Relaxed structures: CdZnMo2O8

Biaxial strain was applied to CdZnMo2O8 in the (100) plane. Positive strain is tensile. Indices refer to the conventional cell of the ordered crystal (P2). The atoms and the rest of the lattice relaxed, so that the only stress is the imposed one.

CdZnMo2O8 (P2), -0.8% biaxial strain in the (100) plane, relaxed in PBEsol (Quantum ESPRESSO):
{"group": "P2", "cell": {"a": 4.873, "b": 5.794, "c": 4.899, "beta": 90.52}, "sites": [["Cd", "1d", 0.5, 0.6881, 0.5], ["Mo", "1a", 0, 0.8165, 0], ["Mo", "1b", 0, 0.1894, 0.5], ["O", "2e", 0.1979, 0.908, 0.6934], ["O", "2e", 0.2195, 0.1065, 0.195], ["O", "2e", 0.2477, 0.6209, 0.1315], ["O", "2e", 0.2501, 0.3689, 0.6619], ["Zn", "1c", 0.5, 0.2975, 0]]}

CdZnMo2O8 (P2), +0.8% biaxial strain in the (100) plane, relaxed in PBEsol (Quantum ESPRESSO):
{"group": "P2", "cell": {"a": 4.794, "b": 5.887, "c": 4.978, "beta": 90.54}, "sites": [["Cd", "1d", 0.5, 0.6834, 0.5], ["Mo", "1a", 0, 0.8201, 0], ["Mo", "1b", 0, 0.1855, 0.5], ["O", "2e", 0.1999, 0.9076, 0.6948], ["O", "2e", 0.221, 0.1076, 0.1964], ["O", "2e", 0.249, 0.6259, 0.1305], ["O", "2e", 0.2504, 0.3653, 0.6611], ["Zn", "1c", 0.5, 0.2982, 0]]}

CdZnMo2O8 (P2), +1.6% biaxial strain in the (100) plane, relaxed in PBEsol (Quantum ESPRESSO):
{"group": "P2", "cell": {"a": 4.757, "b": 5.934, "c": 5.018, "beta": 90.55}, "sites": [["Cd", "1d", 0.5, 0.6814, 0.5], ["Mo", "1a", 0, 0.8218, 0], ["Mo", "1b", 0, 0.1837, 0.5], ["O", "2e", 0.2008, 0.9074, 0.6956], ["O", "2e", 0.2217, 0.1082, 0.1971], ["O", "2e", 0.2496, 0.6285, 0.1303], ["O", "2e", 0.2506, 0.3635, 0.6607], ["Zn", "1c", 0.5, 0.298, 0]]}

CdZnMo2O8 (P2), +1.6% biaxial strain in the (100) plane, other dimensions held, relaxed in PBEsol (Quantum ESPRESSO):
{"group": "P2", "cell": {"a": 4.833, "b": 5.934, "c": 5.018, "beta": 90.53}, "sites": [["Cd", "1d", 0.5, 0.6832, 0.5], ["Mo", "1a", 0, 0.8212, 0], ["Mo", "1b", 0, 0.1847, 0.5], ["O", "2e", 0.1982, 0.9073, 0.6954], ["O", "2e", 0.219, 0.1092, 0.1968], ["O", "2e", 0.2479, 0.6304, 0.1314], ["O", "2e", 0.2496, 0.3627, 0.6599], ["Zn", "1c", 0.5, 0.2914, 0]]}
